Relaxed structures: VPt

A uniaxial stress strained VPt along [001]. Positive strain is tensile. The atoms and the rest of the lattice relaxed, so that the only stress is the imposed one.

VPt (P4/mmm), relaxed in PBEsol+D3(BJ)-ATM (our DFT code):
{"group": "P4/mmm", "cell": {"a": 2.652, "c": 3.832}, "sites": [["Pt", "1d", 0.5, 0.5, 0.5], ["V", "1a", 0, 0, 0]]}

VPt (P4/mmm), relaxed in optB88-vdW (CP2K):
{"group": "P4/mmm", "cell": {"a": 2.709, "c": 3.913}, "sites": [["Pt", "1d", 0.5, 0.5, 0.5], ["V", "1a", 0, 0, 0]]}

VPt (P4/mmm), -2% uniaxial strain along [001], relaxed in r2SCAN (our DFT code):
{"group": "P4/mmm", "cell": {"a": 2.698, "c": 3.808}, "sites": [["Pt", "1d", 0.5, 0.5, 0.5], ["V", "1a", 0, 0, 0]]}

VPt (P4/mmm), -2% uniaxial strain along [001], relaxed in PBEsol (GPAW):
{"group": "P4/mmm", "cell": {"a": 2.687, "c": 3.796}, "sites": [["Pt", "1d", 0.5, 0.5, 0.5], ["V", "1a", 0, 0, 0]]}

VPt (P4/mmm), -2% uniaxial strain along [001], relaxed in PBEsol+D3(BJ)-ATM (our DFT code):
{"group": "P4/mmm", "cell": {"a": 2.666, "c": 3.755}, "sites": [["Pt", "1d", 0.5, 0.5, 0.5], ["V", "1a", 0, 0, 0]]}

VPt (P4/mmm), -2% uniaxial strain along [001], relaxed in r2SCAN-L (VASP):
{"group": "P4/mmm", "cell": {"a": 2.715, "c": 3.828}, "sites": [["Pt", "1d", 0.5, 0.5, 0.5], ["V", "1a", 0, 0, 0]]}

VPt (P4/mmm), -2% uniaxial strain along [001], relaxed in HSE06 (our DFT code):
{"group": "P4/mmm", "cell": {"a": 2.678, "c": 3.82}, "sites": [["Pt", "1d", 0.5, 0.5, 0.5], ["V", "1a", 0, 0, 0]]}

VPt (P4/mmm), -2% uniaxial strain along [001], relaxed in optB88-vdW (CP2K):
{"group": "P4/mmm", "cell": {"a": 2.724, "c": 3.835}, "sites": [["Pt", "1d", 0.5, 0.5, 0.5], ["V", "1a", 0, 0, 0]]}

VPt (P4/mmm), -1% uniaxial strain along [001], relaxed in r2SCAN (our DFT code):
{"group": "P4/mmm", "cell": {"a": 2.691, "c": 3.847}, "sites": [["Pt", "1d", 0.5, 0.5, 0.5], ["V", "1a", 0, 0, 0]]}

VPt (P4/mmm), -1% uniaxial strain along [001], relaxed in PBEsol (GPAW):
{"group": "P4/mmm", "cell": {"a": 2.679, "c": 3.835}, "sites": [["Pt", "1d", 0.5, 0.5, 0.5], ["V", "1a", 0, 0, 0]]}

VPt (P4/mmm), -1% uniaxial strain along [001], relaxed in PBEsol+D3(BJ)-ATM (our DFT code):
{"group": "P4/mmm", "cell": {"a": 2.659, "c": 3.793}, "sites": [["Pt", "1d", 0.5, 0.5, 0.5], ["V", "1a", 0, 0, 0]]}

VPt (P4/mmm), -1% uniaxial strain along [001], relaxed in r2SCAN-L (VASP):
{"group": "P4/mmm", "cell": {"a": 2.707, "c": 3.867}, "sites": [["Pt", "1d", 0.5, 0.5, 0.5], ["V", "1a", 0, 0, 0]]}

VPt (P4/mmm), -1% uniaxial strain along [001], relaxed in HSE06 (our DFT code):
{"group": "P4/mmm", "cell": {"a": 2.67, "c": 3.859}, "sites": [["Pt", "1d", 0.5, 0.5, 0.5], ["V", "1a", 0, 0, 0]]}

VPt (P4/mmm), -1% uniaxial strain along [001], relaxed in optB88-vdW (CP2K):
{"group": "P4/mmm", "cell": {"a": 2.717, "c": 3.874}, "sites": [["Pt", "1d", 0.5, 0.5, 0.5], ["V", "1a", 0, 0, 0]]}

VPt (P4/mmm), +1% uniaxial strain along [001], relaxed in r2SCAN (our DFT code):
{"group": "P4/mmm", "cell": {"a": 2.678, "c": 3.925}, "sites": [["Pt", "1d", 0.5, 0.5, 0.5], ["V", "1a", 0, 0, 0]]}

VPt (P4/mmm), +1% uniaxial strain along [001], relaxed in PBEsol (GPAW):
{"group": "P4/mmm", "cell": {"a": 2.666, "c": 3.913}, "sites": [["Pt", "1d", 0.5, 0.5, 0.5], ["V", "1a", 0, 0, 0]]}

VPt (P4/mmm), +1% uniaxial strain along [001], relaxed in PBEsol+D3(BJ)-ATM (our DFT code):
{"group": "P4/mmm", "cell": {"a": 2.646, "c": 3.87}, "sites": [["Pt", "1d", 0.5, 0.5, 0.5], ["V", "1a", 0, 0, 0]]}

VPt (P4/mmm), +1% uniaxial strain along [001], relaxed in r2SCAN-L (VASP):
{"group": "P4/mmm", "cell": {"a": 2.694, "c": 3.945}, "sites": [["Pt", "1d", 0.5, 0.5, 0.5], ["V", "1a", 0, 0, 0]]}

VPt (P4/mmm), +1% uniaxial strain along [001], relaxed in HSE06 (our DFT code):
{"group": "P4/mmm", "cell": {"a": 2.657, "c": 3.937}, "sites": [["Pt", "1d", 0.5, 0.5, 0.5], ["V", "1a", 0, 0, 0]]}

VPt (P4/mmm), +1% uniaxial strain along [001], relaxed in optB88-vdW (CP2K):
{"group": "P4/mmm", "cell": {"a": 2.703, "c": 3.952}, "sites": [["Pt", "1d", 0.5, 0.5, 0.5], ["V", "1a", 0, 0, 0]]}

VPt (P4/mmm), +2% uniaxial strain along [001], relaxed in r2SCAN (our DFT code):
{"group": "P4/mmm", "cell": {"a": 2.672, "c": 3.964}, "sites": [["Pt", "1d", 0.5, 0.5, 0.5], ["V", "1a", 0, 0, 0]]}

VPt (P4/mmm), +2% uniaxial strain along [001], relaxed in PBEsol (GPAW):
{"group": "P4/mmm", "cell": {"a": 2.66, "c": 3.951}, "sites": [["Pt", "1d", 0.5, 0.5, 0.5], ["V", "1a", 0, 0, 0]]}

VPt (P4/mmm), +2% uniaxial strain along [001], relaxed in PBEsol+D3(BJ)-ATM (our DFT code):
{"group": "P4/mmm", "cell": {"a": 2.64, "c": 3.908}, "sites": [["Pt", "1d", 0.5, 0.5, 0.5], ["V", "1a", 0, 0, 0]]}

VPt (P4/mmm), +2% uniaxial strain along [001], relaxed in r2SCAN-L (VASP):
{"group": "P4/mmm", "cell": {"a": 2.688, "c": 3.984}, "sites": [["Pt", "1d", 0.5, 0.5, 0.5], ["V", "1a", 0, 0, 0]]}

VPt (P4/mmm), +2% uniaxial strain along [001], relaxed in HSE06 (our DFT code):
{"group": "P4/mmm", "cell": {"a": 2.651, "c": 3.976}, "sites": [["Pt", "1d", 0.5, 0.5, 0.5], ["V", "1a", 0, 0, 0]]}

VPt (P4/mmm), +2% uniaxial strain along [001], relaxed in optB88-vdW (CP2K):
{"group": "P4/mmm", "cell": {"a": 2.696, "c": 3.991}, "sites": [["Pt", "1d", 0.5, 0.5, 0.5], ["V", "1a", 0, 0, 0]]}

VPt (P4/mmm), +2% uniaxial strain along [001], other dimensions held, relaxed in r2SCAN (our DFT code):
{"group": "P4/mmm", "cell": {"a": 2.684, "c": 3.964}, "sites": [["Pt", "1d", 0.5, 0.5, 0.5], ["V", "1a", 0, 0, 0]]}

VPt (P4/mmm), +2% uniaxial strain along [001], other dimensions held, relaxed in PBEsol (GPAW):
{"group": "P4/mmm", "cell": {"a": 2.672, "c": 3.951}, "sites": [["Pt", "1d", 0.5, 0.5, 0.5], ["V", "1a", 0, 0, 0]]}

VPt (P4/mmm), +2% uniaxial strain along [001], other dimensions held, relaxed in PBEsol+D3(BJ)-ATM (our DFT code):
{"group": "P4/mmm", "cell": {"a": 2.652, "c": 3.908}, "sites": [["Pt", "1d", 0.5, 0.5, 0.5], ["V", "1a", 0, 0, 0]]}

VPt (P4/mmm), +2% uniaxial strain along [001], other dimensions held, relaxed in r2SCAN-L (VASP):
{"group": "P4/mmm", "cell": {"a": 2.701, "c": 3.984}, "sites": [["Pt", "1d", 0.5, 0.5, 0.5], ["V", "1a", 0, 0, 0]]}

VPt (P4/mmm), +2% uniaxial strain along [001], other dimensions held, relaxed in HSE06 (our DFT code):
{"group": "P4/mmm", "cell": {"a": 2.663, "c": 3.976}, "sites": [["Pt", "1d", 0.5, 0.5, 0.5], ["V", "1a", 0, 0, 0]]}

VPt (P4/mmm), +2% uniaxial strain along [001], other dimensions held, relaxed in optB88-vdW (CP2K):
{"group": "P4/mmm", "cell": {"a": 2.709, "c": 3.991}, "sites": [["Pt", "1d", 0.5, 0.5, 0.5], ["V", "1a", 0, 0, 0]]}
